Relaxed structures: CuInGe2O6

In CuInGe2O6, one Ge atom in 8 (site 1 of 2) was replaced by Al or Sb. All runs used one cell of 40 atoms, in which the atoms and the lattice relaxed.

CuInGe2O6 (R3), relaxed in r2SCAN (VASP):
{"group": "R3", "cell": {"a": 5.159, "c": 13.185}, "sites": [["Cu", "3a", 0, 0, 0.2567], ["Ge", "3a", 0, 0, 0.0019], ["Ge", "3a", 0, 0, 0.5024], ["In", "3a", 0, 0, 0.7784], ["O", "9b", 0.0639, 0.7253, 0.0773], ["O", "9b", 0.0672, 0.3446, 0.5753]]}

CuInGe2O6 (R3), relaxed in PBEsol (VASP):
{"group": "R3", "cell": {"a": 5.165, "c": 13.248}, "sites": [["Cu", "3a", 0, 0, 0.7423], ["Ge", "3a", 0, 0, 0.4972], ["Ge", "3a", 0, 0, 0.9971], ["In", "3a", 0, 0, 0.2198], ["O", "9b", 0.0072, 0.6113, 0.2569], ["O", "9b", 0.0123, 0.3946, 0.7585]]}

CuInGe2O6 (R3), relaxed in SOGGA (VASP):
{"group": "R3", "cell": {"a": 5.154, "c": 13.186}, "sites": [["Cu", "3a", 0, 0, 0.7433], ["Ge", "3a", 0, 0, 0.4973], ["Ge", "3a", 0, 0, 0.9973], ["In", "3a", 0, 0, 0.2205], ["O", "9b", 0.0072, 0.6104, 0.2566], ["O", "9b", 0.012, 0.3951, 0.7582]]}

Al substituting for Ge (site 1 of 2) in CuInGe2O6 (R3), 1 in 8, relaxed in r2SCAN (VASP):
{"group": "R3", "cell": {"a": 10.278, "c": 13.128}, "sites": [["Al", "3a", 0, 0, 0.0037], ["Cu", "3a", 0, 0, 0.2573], ["Cu", "9b", 0.1692, 0.8293, 0.5956], ["Ge", "3a", 0, 0, 0.5015], ["Ge", "9b", 0.166, 0.3341, 0.835], ["Ge", "9b", 0.1668, 0.8325, 0.3339], ["In", "3a", 0, 0, 0.7841], ["In", "9b", 0.0028, 0.5008, 0.7752], ["O", "9b", 0.0011, 0.1967, 0.7436], ["O", "9b", 0.0022, 0.6987, 0.7429], ["O", "9b", 0.0063, 0.8059, 0.2415], ["O", "9b", 0.0077, 0.3076, 0.2423], ["O", "9b", 0.0284, 0.1635, 0.4092], ["O", "9b", 0.0352, 0.8694, 0.91], ["O", "9b", 0.1723, 0.1412, 0.5734], ["O", "9b", 0.1731, 0.0372, 0.0781]]}

Al substituting for Ge (site 1 of 2) in CuInGe2O6 (R3), 1 in 8, relaxed in PBEsol (VASP):
{"group": "R3", "cell": {"a": 10.289, "c": 13.177}, "sites": [["Al", "3a", 0, 0, 0.0038], ["Cu", "3a", 0, 0, 0.2568], ["Cu", "9b", 0.1686, 0.8292, 0.5985], ["Ge", "3a", 0, 0, 0.5019], ["Ge", "9b", 0.166, 0.334, 0.8356], ["Ge", "9b", 0.1669, 0.8328, 0.3347], ["In", "3a", 0, 0, 0.785], ["In", "9b", 0.0026, 0.5006, 0.7768], ["O", "9b", 0.0021, 0.1962, 0.7427], ["O", "9b", 0.0035, 0.6983, 0.7416], ["O", "9b", 0.0069, 0.8089, 0.2408], ["O", "9b", 0.0077, 0.3106, 0.2419], ["O", "9b", 0.0271, 0.1627, 0.4083], ["O", "9b", 0.032, 0.867, 0.9095], ["O", "9b", 0.173, 0.144, 0.5729], ["O", "9b", 0.1738, 0.0366, 0.0772]]}

Al substituting for Ge (site 1 of 2) in CuInGe2O6 (R3), 1 in 8, relaxed in SOGGA (VASP):
{"group": "R3", "cell": {"a": 10.268, "c": 13.119}, "sites": [["Al", "3a", 0, 0, 0.0037], ["Cu", "3a", 0, 0, 0.2559], ["Cu", "9b", 0.1687, 0.8292, 0.5976], ["Ge", "3a", 0, 0, 0.5018], ["Ge", "9b", 0.166, 0.334, 0.8356], ["Ge", "9b", 0.1669, 0.8328, 0.3346], ["In", "3a", 0, 0, 0.7845], ["In", "9b", 0.0026, 0.5006, 0.776], ["O", "9b", 0.0021, 0.1966, 0.743], ["O", "9b", 0.0033, 0.6987, 0.7419], ["O", "9b", 0.0068, 0.8085, 0.2411], ["O", "9b", 0.0076, 0.3103, 0.2422], ["O", "9b", 0.0274, 0.1627, 0.4085], ["O", "9b", 0.0324, 0.8672, 0.9099], ["O", "9b", 0.1728, 0.1437, 0.5731], ["O", "9b", 0.1739, 0.037, 0.0774]]}

Sb substituting for Ge (site 1 of 2) in CuInGe2O6 (R3), 1 in 8, relaxed in r2SCAN (VASP) (doubtful: two programs disagree under PBEsol):
{"group": "R3", "cell": {"a": 10.402, "c": 13.423}, "sites": [["Cu", "3a", 0, 0, 0.2579], ["Cu", "9b", 0.0039, 0.5002, 0.2545], ["Ge", "3a", 0, 0, 0.5034], ["Ge", "9b", 0.0025, 0.502, 0.0041], ["Ge", "9b", 0.1661, 0.3345, 0.8359], ["In", "3a", 0, 0, 0.7675], ["In", "9b", 0.1688, 0.8297, 0.1186], ["O", "9b", 0.0042, 0.6958, 0.7413], ["O", "9b", 0.0053, 0.3056, 0.2438], ["O", "9b", 0.0069, 0.8071, 0.2404], ["O", "9b", 0.0245, 0.8608, 0.9019], ["O", "9b", 0.0298, 0.163, 0.412], ["O", "9b", 0.1366, 0.4688, 0.4116], ["O", "9b", 0.1705, 0.1374, 0.5768], ["O", "9b", 0.177, 0.0298, 0.0795], ["Sb", "3a", 0, 0, 0.9992]]}

Sb substituting for Ge (site 1 of 2) in CuInGe2O6 (R3), 1 in 8, relaxed in PBEsol (Quantum ESPRESSO) (doubtful: two programs disagree under PBEsol):
{"group": "R3", "cell": {"a": 10.399, "c": 13.505}, "sites": [["Cu", "3a", 0, 0, 0.2568], ["Cu", "9b", 0.0031, 0.5004, 0.2555], ["Ge", "3a", 0, 0, 0.5033], ["Ge", "9b", 0.0026, 0.5024, 0.0053], ["Ge", "9b", 0.1655, 0.3348, 0.8364], ["In", "3a", 0, 0, 0.7723], ["In", "9b", 0.1689, 0.8291, 0.1207], ["O", "9b", 0.0056, 0.6938, 0.7388], ["O", "9b", 0.0061, 0.3096, 0.2445], ["O", "9b", 0.0079, 0.8111, 0.2395], ["O", "9b", 0.0215, 0.8558, 0.8995], ["O", "9b", 0.0279, 0.1619, 0.4112], ["O", "9b", 0.1393, 0.4707, 0.4108], ["O", "9b", 0.171, 0.1409, 0.5754], ["O", "9b", 0.1804, 0.4838, 0.7473], ["Sb", "3a", 0, 0, 0.0018]]}

Sb substituting for Ge (site 1 of 2) in CuInGe2O6 (R3), 1 in 8, relaxed in SOGGA (VASP):
{"group": "R3", "cell": {"a": 10.389, "c": 13.426}, "sites": [["Cu", "3a", 0, 0, 0.2562], ["Cu", "9b", 0.0037, 0.5002, 0.255], ["Ge", "3a", 0, 0, 0.5035], ["Ge", "9b", 0.0028, 0.5024, 0.0049], ["Ge", "9b", 0.1659, 0.3344, 0.8362], ["In", "3a", 0, 0, 0.7692], ["In", "9b", 0.1688, 0.8296, 0.1198], ["O", "9b", 0.0055, 0.3085, 0.244], ["O", "9b", 0.0056, 0.6954, 0.7401], ["O", "9b", 0.0072, 0.8103, 0.2403], ["O", "9b", 0.021, 0.8571, 0.9009], ["O", "9b", 0.0288, 0.162, 0.4116], ["O", "9b", 0.1371, 0.4698, 0.411], ["O", "9b", 0.1708, 0.1403, 0.5767], ["O", "9b", 0.1797, 0.0301, 0.0793], ["Sb", "3a", 0, 0, 0.0001]]}
